Relaxed structures: FePdNi6

One point defect at a time was put into FePdNi6: Ni vacancy (site 1 of 2); Fe-on-Ni antisite (site 1 of 2); Ni vacancy (site 2 of 2). The perfect cell has 24 atoms. Its lattice was held, and the atoms relaxed.

A neutral Ni vacancy (site 1 of 2) in FePdNi6 (P-6m2), 24-atom cell, spin-polarized, relaxed in PBEsol:
23
Lattice="-2.5086 -4.3451 4.0737 5.0172 0 4.0737 -2.5086 4.3451 4.0737" pbc="T T T"
Ni -1.253 0.724 2.037
Ni 1.25 2.139 4.047
Ni -1.262 2.181 4.04
Fe -2.487 -4.289 4.078
Ni 1.216 -2.181 4.101
Fe -0.038 -0.047 4.069
Ni 2.497 0.002 4.107
Pd -2.461 -1.47 5.99
Ni -1.229 -3.62 6.1
Ni 1.24 -3.616 6.107
Ni 0.011 -1.464 6.101
Ni -3.744 0.723 6.12
Ni -1.265 0.734 6.114
Ni 1.265 0.724 6.108
Ni -2.497 2.875 6.122
Pd 0.003 2.895 6.111
Ni 2.514 2.888 6.113
Pd 2.551 -1.479 6.231
Ni -2.521 0.037 8.12
Fe -0.001 0.001 8.147
Ni 2.491 0.107 8.144
Ni 1.153 -2.211 8.151
Ni 1.281 2.193 8.174

A neutral Fe-on-Ni antisite (site 1 of 2) in FePdNi6 (P-6m2), 24-atom cell, spin-polarized, relaxed in PBEsol:
24
Lattice="-2.5086 -4.3451 4.0737 5.0172 0 4.0737 -2.5086 4.3451 4.0737" pbc="T T T"
Fe -1.23 -2.187 4.074
Ni 1.219 -2.187 4.071
Ni -2.497 0.041 4.073
Fe 0.005 0.019 4.08
Ni 2.508 0.038 4.071
Ni 1.286 2.148 4.067
Ni -1.288 2.154 4.077
Ni -1.245 -3.622 6.099
Ni 1.242 -3.614 6.11
Ni 0.003 -1.454 6.104
Pd -2.513 -1.447 6.107
Pd 2.505 -1.446 6.114
Ni -3.756 0.725 6.118
Ni -1.266 0.732 6.112
Ni 1.269 0.731 6.115
Ni 3.759 0.726 6.111
Ni -2.503 2.889 6.123
Pd 0.006 2.893 6.111
Ni 2.51 2.88 6.106
Ni 1.225 -2.203 8.148
Fe -0.002 0.001 8.147
Fe 2.495 4.331 8.142
Ni -2.514 0.038 8.15
Ni 1.291 2.157 8.154

A neutral Ni vacancy (site 2 of 2) in FePdNi6 (P-6m2), 24-atom cell, spin-polarized, relaxed in PBEsol:
23
Lattice="-2.5086 -4.3451 4.0737 5.0172 0 4.0737 -2.5086 4.3451 4.0737" pbc="T T T"
Ni -1.217 -2.193 4.068
Fe 0.001 0 4.074
Ni 2.503 0.032 4.098
Ni -1.278 2.167 4.087
Ni 1.291 2.151 4.079
Ni -1.239 -3.607 6.104
Pd -2.505 -1.451 6.111
Ni -0.005 -1.469 6.117
Pd 2.46 -1.538 6.11
Ni -3.739 0.723 6.104
Ni -1.242 0.749 6.109
Ni 1.259 0.73 6.124
Ni 3.747 0.701 6.112
Ni -2.511 2.89 6.097
Ni 2.522 2.876 6.117
Pd 0.054 2.984 6.111
Fe 2.488 -4.33 8.114
Ni 2.501 0.023 8.135
Ni -2.501 0.053 8.143
Ni -1.284 2.161 8.123
Ni 1.28 2.157 8.147
Ni 1.212 -2.206 8.152
Fe -0.023 0.011 8.181
